Relaxed structures: CuC2NH2Br

Sheets with different numbers of layers were taken from layered CuC2NH2Br, stacked as in the bulk. Each sheet stands free in vacuum, and its atoms and in-plane lattice relaxed.

CuC2NH2Br (P-1), relaxed in HSE06+D3 (VASP):
{"group": "P-1", "cell": {"a": 3.919, "b": 6.916, "c": 7.797, "alpha": 108.24, "beta": 99.95, "gamma": 95.59}, "sites": [["Br", "2i", 0.2727, 0.3372, 0.6488], ["C", "2i", 0.1148, 0.829, 0.0128], ["C", "2i", 0.1878, 0.0094, 0.1631], ["Cu", "2i", 0.1968, 0.4483, 0.3675], ["H", "2i", 0.2109, 0.6909, 0.024], ["H", "2i", 0.3388, 0.016, 0.2955], ["N", "2i", 0.0732, 0.1811, 0.1507]]}

CuC2NH2Br (P-1), relaxed in rVV10 (our DFT code):
{"group": "P-1", "cell": {"a": 3.851, "b": 6.926, "c": 7.694, "alpha": 108.92, "beta": 97.8, "gamma": 94.51}, "sites": [["Br", "2i", 0.2721, 0.3231, 0.6503], ["C", "2i", 0.1149, 0.8251, 0.0105], ["C", "2i", 0.1937, 0.0071, 0.1618], ["Cu", "2i", 0.2093, 0.4477, 0.3655], ["H", "2i", 0.2108, 0.6841, 0.0193], ["H", "2i", 0.3484, 0.012, 0.2931], ["N", "2i", 0.08, 0.1845, 0.1533]]}

A sheet of CuC2NH2Br (P-1), 1 layer, relaxed in HSE06+D3 (VASP):
14
Lattice="8.6278 -0.382 0 -0.8919 3.8185 0 0 0 16.9659" pbc="T T F"
H 0.253 3.067 6.492
Br 3.473 2.641 6.616
H 6.4 2.335 6.795
C -0.265 3.406 7.382
C 7.004 2.827 7.549
Cu 3.339 0.589 8.01
N 1.362 0.197 8.315
N 6.374 3.24 8.651
Cu 4.397 2.848 8.955
C 0.732 0.609 9.417
C 8.001 0.03 9.584
H 1.335 1.102 10.171
Br 4.263 0.796 10.35
H 7.483 0.369 10.473

A sheet of CuC2NH2Br (P-1), 1 layer, relaxed in rVV10 (our DFT code):
14
Lattice="8.6236 -0.278 0 -0.8493 3.7408 0 0 0 16.9659" pbc="T T F"
Br 3.53 2.623 6.538
H 0.314 3.035 6.466
H 6.447 2.403 6.737
C -0.212 3.351 7.366
C 7.046 2.874 7.516
Cu 3.312 0.611 8.035
N 1.386 0.202 8.33
N 6.388 3.26 8.636
Cu 4.463 2.852 8.931
C 0.728 0.589 9.45
C 7.986 0.112 9.6
H 1.328 1.06 10.229
Br 4.244 0.839 10.428
H 7.46 0.428 10.5

A sheet of CuC2NH2Br (P-1), 1 layer, relaxed in r2SCAN+D3(BJ) (our DFT code):
14
Lattice="8.5547 -0.3033 0 -0.8551 3.69 0 0 0 16.9659" pbc="T T F"
H 0.32 2.991 6.489
Br 3.457 2.574 6.596
H 6.392 2.346 6.733
C -0.212 3.305 7.379
C 6.983 2.811 7.514
Cu 3.289 0.59 8.077
N 1.378 0.192 8.346
N 6.321 3.194 8.62
Cu 4.411 2.797 8.889
C 0.717 0.576 9.452
C 7.911 0.082 9.586
H 1.307 1.04 10.233
Br 4.242 0.813 10.37
H 7.38 0.395 10.477

A sheet of CuC2NH2Br (P-1), 2 layers, relaxed in HSE06+D3 (VASP):
28
Lattice="8.6063 -0.2545 0 -0.8381 3.8001 0 0 0 22.8805" pbc="T T F"
H 0.291 3.073 6.471
Br 3.499 2.715 6.589
H 6.434 2.396 6.787
C -0.234 3.41 7.357
C 7.023 2.918 7.532
Cu 3.28 0.674 7.968
N 1.324 0.256 8.28
N 6.383 3.328 8.632
Cu 4.417 2.914 8.918
C 0.686 0.663 9.377
C 7.939 0.171 9.551
H 1.265 1.181 10.131
Br 4.215 0.877 10.324
H 7.428 0.513 10.443
H 5.311 2.755 12.438
Br -0.083 2.646 12.556
H 2.868 2.341 12.75
C 4.799 3.097 13.329
C 3.447 2.86 13.504
Cu 8.322 0.354 13.962
N 6.355 -0.06 14.249
N 2.809 3.266 14.601
Cu 0.852 2.849 14.912
C 5.715 0.35 15.348
C 4.367 0.113 15.523
H 6.305 0.872 16.093
Br 0.633 0.807 16.291
H 3.841 0.449 16.409

A sheet of CuC2NH2Br (P-1), 2 layers, relaxed in rVV10 (our DFT code):
28
Lattice="8.5315 -0.0308 0 -0.7346 3.7727 0 0 0 22.8805" pbc="T T F"
Br 3.576 2.755 6.541
H 0.422 3.046 6.481
H 6.497 2.504 6.792
C -0.119 3.368 7.369
C 7.068 3.049 7.543
Cu 3.229 0.757 7.99
N 1.327 0.283 8.299
N 6.391 3.441 8.654
Cu 4.477 2.963 8.932
C 0.653 0.671 9.407
C 7.835 0.353 9.58
H 1.212 1.215 10.168
Br 4.15 0.974 10.42
H 7.306 0.684 10.473
H 5.415 2.909 12.407
Br 0.039 2.65 12.461
H 2.978 2.409 12.713
C 4.886 3.241 13.3
C 3.536 2.954 13.473
Cu 8.244 0.631 13.948
N 6.33 0.153 14.227
N 2.863 3.341 14.581
Cu 0.96 2.868 14.89
C 5.653 0.545 15.337
C 4.308 0.257 15.511
H 6.224 1.09 16.089
Br 0.614 0.87 16.34
H 3.767 0.578 16.4

A sheet of CuC2NH2Br (P-1), 2 layers, relaxed in r2SCAN+D3(BJ) (our DFT code):
28
Lattice="8.5237 -0.1865 0 -0.8031 3.6985 0 0 0 22.8805" pbc="T T F"
H 0.349 2.985 6.493
Br 3.468 2.648 6.589
H 6.408 2.373 6.763
C -0.19 3.308 7.375
C 6.984 2.883 7.525
Cu 3.233 0.666 8.047
N 1.33 0.247 8.32
N 6.314 3.279 8.623
Cu 4.405 2.856 8.878
C 0.662 0.639 9.416
C 7.832 0.215 9.565
H 1.228 1.147 10.187
Br 4.179 0.878 10.358
H 7.306 0.544 10.452
H 5.337 2.733 12.428
Br -0.06 2.585 12.523
H 2.891 2.317 12.694
C 4.81 3.062 13.316
C 3.457 2.824 13.464
Cu 8.237 0.421 14.003
N 6.328 -0.002 14.257
N 2.789 3.217 14.56
Cu 0.886 2.797 14.833
C 5.659 0.394 15.356
C 4.309 0.156 15.505
H 6.235 0.904 16.118
Br 0.651 0.816 16.291
H 3.77 0.479 16.387
